Relaxed structures: CuGeAsS

In CuGeAsS, one Ge atom in 13 was replaced by Si or Ga. All runs used one cell of 52 atoms, in which the atoms and the lattice relaxed.

CuGeAsS (R3m), relaxed in r2SCAN+SOC:
{"group": "R3m", "cell": {"a": 3.843, "c": 18.808}, "sites": [["As", "3a", 0, 0, 0.1285], ["Cu", "3a", 0, 0, 0.0013], ["Ge", "3a", 0, 0, 0.5189], ["S", "3a", 0, 0, 0.6371]]}

Si substituting for Ge in CuGeAsS (R3m), 1 in 13, relaxed in r2SCAN:
{"group": "R3", "cell": {"a": 13.839, "c": 18.79}, "sites": [["As", "3a", 0, 0, 0.1791], ["As", "9b", 0.0257, 0.4349, 0.8459], ["As", "9b", 0.0518, 0.8721, 0.5131], ["As", "9b", 0.1024, 0.7429, 0.8459], ["As", "9b", 0.1742, 0.0494, 0.8443], ["Cu", "3a", 0, 0, 0.3065], ["Cu", "9b", 0.0257, 0.4354, 0.9732], ["Cu", "9b", 0.0513, 0.8711, 0.6406], ["Cu", "9b", 0.1025, 0.7433, 0.9732], ["Cu", "9b", 0.1785, 0.0509, 0.972], ["Ge", "9b", 0.0265, 0.4372, 0.4551], ["Ge", "9b", 0.052, 0.8724, 0.1219], ["Ge", "9b", 0.1034, 0.7435, 0.4558], ["Ge", "9b", 0.1796, 0.0516, 0.4557], ["S", "3a", 0, 0, 0.6749], ["S", "9b", 0.0248, 0.4358, 0.3369], ["S", "9b", 0.0513, 0.8717, 0.0037], ["S", "9b", 0.1029, 0.7443, 0.3376], ["S", "9b", 0.1794, 0.0514, 0.3375], ["Si", "3a", 0, 0, 0.7875]]}

Si substituting for Ge in CuGeAsS (R3m), 1 in 13, relaxed in PBEsol:
{"group": "R3", "cell": {"a": 13.775, "c": 18.653}, "sites": [["As", "3a", 0, 0, 0.3585], ["As", "9b", 0.0263, 0.5905, 0.025], ["As", "9b", 0.0492, 0.1739, 0.6935], ["As", "9b", 0.1015, 0.359, 0.0251], ["As", "9b", 0.1797, 0.1279, 0.0244], ["Cu", "3a", 0, 0, 0.2306], ["Cu", "9b", 0.0258, 0.59, 0.8972], ["Cu", "9b", 0.051, 0.1786, 0.5653], ["Cu", "9b", 0.1021, 0.359, 0.8972], ["Cu", "9b", 0.1799, 0.1287, 0.8964], ["Ge", "9b", 0.0265, 0.5898, 0.4162], ["Ge", "9b", 0.0517, 0.1796, 0.083], ["Ge", "9b", 0.104, 0.3598, 0.417], ["Ge", "9b", 0.1797, 0.1276, 0.4169], ["S", "3a", 0, 0, 0.8657], ["S", "9b", 0.0253, 0.5891, 0.5361], ["S", "9b", 0.0513, 0.1794, 0.2029], ["S", "9b", 0.1025, 0.3581, 0.5369], ["S", "9b", 0.1796, 0.1283, 0.5367], ["Si", "3a", 0, 0, 0.7514]]}

Si substituting for Ge in CuGeAsS (R3m), 1 in 13, relaxed in r2SCAN+SOC:
{"group": "R3", "cell": {"a": 13.839, "c": 18.783}, "sites": [["As", "3a", 0, 0, 0.8209], ["As", "9b", 0.0262, 0.5904, 0.4874], ["As", "9b", 0.0494, 0.1742, 0.1557], ["As", "9b", 0.1016, 0.359, 0.4875], ["As", "9b", 0.1797, 0.1279, 0.4869], ["Cu", "3a", 0, 0, 0.6935], ["Cu", "9b", 0.0259, 0.59, 0.3602], ["Cu", "9b", 0.0509, 0.1784, 0.0281], ["Cu", "9b", 0.102, 0.359, 0.3602], ["Cu", "9b", 0.1801, 0.1289, 0.3595], ["Ge", "9b", 0.0265, 0.5898, 0.8775], ["Ge", "9b", 0.0516, 0.1796, 0.5443], ["Ge", "9b", 0.1039, 0.3598, 0.8782], ["Ge", "9b", 0.1797, 0.1276, 0.8781], ["S", "3a", 0, 0, 0.3251], ["S", "9b", 0.0253, 0.5891, 0.9957], ["S", "9b", 0.0513, 0.1794, 0.6625], ["S", "9b", 0.1024, 0.3581, 0.9964], ["S", "9b", 0.1797, 0.1283, 0.9962], ["Si", "3a", 0, 0, 0.2125]]}

Ga substituting for Ge in CuGeAsS (R3m), 1 in 13, relaxed in r2SCAN:
{"group": "R3", "cell": {"a": 13.831, "c": 18.847}, "sites": [["As", "3a", 0, 0, 0.8212], ["As", "9b", 0.0247, 0.5887, 0.4878], ["As", "9b", 0.0515, 0.1785, 0.1545], ["As", "9b", 0.1032, 0.3591, 0.4877], ["As", "9b", 0.18, 0.129, 0.4878], ["Cu", "3a", 0, 0, 0.6935], ["Cu", "9b", 0.0253, 0.5894, 0.3601], ["Cu", "9b", 0.0515, 0.1805, 0.0271], ["Cu", "9b", 0.1028, 0.3583, 0.3598], ["Cu", "9b", 0.1793, 0.1276, 0.36], ["Ga", "3a", 0, 0, 0.2131], ["Ge", "9b", 0.0267, 0.589, 0.8775], ["Ge", "9b", 0.0509, 0.1791, 0.5444], ["Ge", "9b", 0.1021, 0.361, 0.8769], ["Ge", "9b", 0.1797, 0.1292, 0.878], ["S", "3a", 0, 0, 0.3319], ["S", "9b", 0.026, 0.5906, 0.996], ["S", "9b", 0.0511, 0.1796, 0.6628], ["S", "9b", 0.1025, 0.3592, 0.9952], ["S", "9b", 0.1789, 0.1279, 0.9962]]}

Ga substituting for Ge in CuGeAsS (R3m), 1 in 13, relaxed in PBEsol:
{"group": "R3", "cell": {"a": 13.765, "c": 18.717}, "sites": [["As", "3a", 0, 0, 0.8203], ["As", "9b", 0.0247, 0.5887, 0.4869], ["As", "9b", 0.0514, 0.1779, 0.1535], ["As", "9b", 0.1032, 0.3591, 0.4867], ["As", "9b", 0.1801, 0.129, 0.4869], ["Cu", "3a", 0, 0, 0.6923], ["Cu", "9b", 0.0253, 0.5893, 0.3589], ["Cu", "9b", 0.0515, 0.1804, 0.0259], ["Cu", "9b", 0.1028, 0.3584, 0.3587], ["Cu", "9b", 0.1796, 0.1278, 0.3591], ["Ga", "3a", 0, 0, 0.2138], ["Ge", "9b", 0.0267, 0.589, 0.8778], ["Ge", "9b", 0.0508, 0.1791, 0.5447], ["Ge", "9b", 0.1022, 0.3611, 0.8771], ["Ge", "9b", 0.1797, 0.1292, 0.8783], ["S", "3a", 0, 0, 0.3336], ["S", "9b", 0.026, 0.5906, 0.9978], ["S", "9b", 0.0511, 0.1796, 0.6646], ["S", "9b", 0.1025, 0.3591, 0.997], ["S", "9b", 0.1789, 0.1279, 0.9979]]}

Ga substituting for Ge in CuGeAsS (R3m), 1 in 13, relaxed in r2SCAN+SOC:
{"group": "R3", "cell": {"a": 13.83, "c": 18.844}, "sites": [["As", "3a", 0, 0, 0.1788], ["As", "9b", 0.0258, 0.4366, 0.8457], ["As", "9b", 0.051, 0.871, 0.5122], ["As", "9b", 0.1027, 0.7446, 0.8455], ["As", "9b", 0.1785, 0.0515, 0.8455], ["Cu", "3a", 0, 0, 0.3065], ["Cu", "9b", 0.025, 0.4361, 0.9735], ["Cu", "9b", 0.0517, 0.8724, 0.64], ["Cu", "9b", 0.1026, 0.744, 0.9733], ["Cu", "9b", 0.1805, 0.0515, 0.9729], ["Ga", "3a", 0, 0, 0.7869], ["Ge", "9b", 0.0277, 0.4355, 0.4564], ["Ge", "9b", 0.0505, 0.8708, 0.122], ["Ge", "9b", 0.1043, 0.7443, 0.4558], ["Ge", "9b", 0.1791, 0.0509, 0.4556], ["S", "3a", 0, 0, 0.6681], ["S", "9b", 0.0258, 0.4358, 0.3381], ["S", "9b", 0.0511, 0.8721, 0.0038], ["S", "9b", 0.102, 0.7427, 0.3373], ["S", "9b", 0.1796, 0.0511, 0.3372]]}
